Computed properties of Cd5ZnS3Se3 (P3m1)

The starting structure is that of CdSe (P6_3mc), with 1/6 of the Cd replaced by Zn and 1/2 of the Se replaced by S in one ordered arrangement.

How was it computed?
We optimised the atoms and lattice with plane-wave r2SCAN in VASP, keeping the symmetry. We then ran the hybrid HSE06@PBE (GPAW) on the result. For comparison we relaxed it with LDA (GPAW).

Computing times, on virtual CPUs of a shared server
Method | k-points | One run
r2SCAN (VASP) | 8×8×2 | not given
r2SCAN (GPAW) | 8×8×2 | 9.5 min on 8 CPUs
LDA (GPAW) | 8×8×2 | 2.6 min on 4 CPUs
LAK (VASP) | 8×8×2 | not given
HSE06@PBE (GPAW) | 4×4×1 | 92 s on 4 CPUs
One run is the wall time to compute the 12-atom cell from scratch, at fixed geometry with those k-points, plus any analysis of its bands, orbitals and charges, which differs between methods.

The formation energy's elemental references include the S8 molecule.

Where are the atoms?
The crystal is trigonal (P3m1). Its primitive cell in POSCAR format:
Cd5ZnS3Se3
1.0
2.0921 -3.6237 0
2.0921 3.6237 0
0 0 20.6827
S Zn Se Cd
3 1 3 5
Direct
0.3333 0.6667 0.3034
0.6667 0.3333 0.4457
0.3333 0.6667 0.9626
0.6667 0.3333 0.333
0.6667 0.3333 0.131
0.3333 0.6667 0.6138
0.6667 0.3333 0.7907
0.3333 0.6667 0.1803
0.3333 0.6667 0.4855
0.6667 0.3333 0.6629
0.3333 0.6667 0.8399
0.6667 0.3333 0.0029

What does the calculation predict?
Property | Method and value
Band gap (eV) | r2SCAN gives 1.14, HSE06@PBE gives 1.49, LDA gives 0.54
Formation energy (eV/atom) | r2SCAN gives −0.768, LDA gives −0.617
Volume per atom (Å³) | r2SCAN gives 26.13, LDA gives 24.41
Harmonic-mean electron mass (m_e) | r2SCAN gives 0.129, LDA gives 0.079

In r2SCAN the gap is direct; the valence edge is mainly Se p; the conduction edge is mainly Cd s and S s.

What is known of its stability?
At 0 K, the machine-learned potential PET-OMat-S finds no imaginary vibration in a supercell of 48 atoms.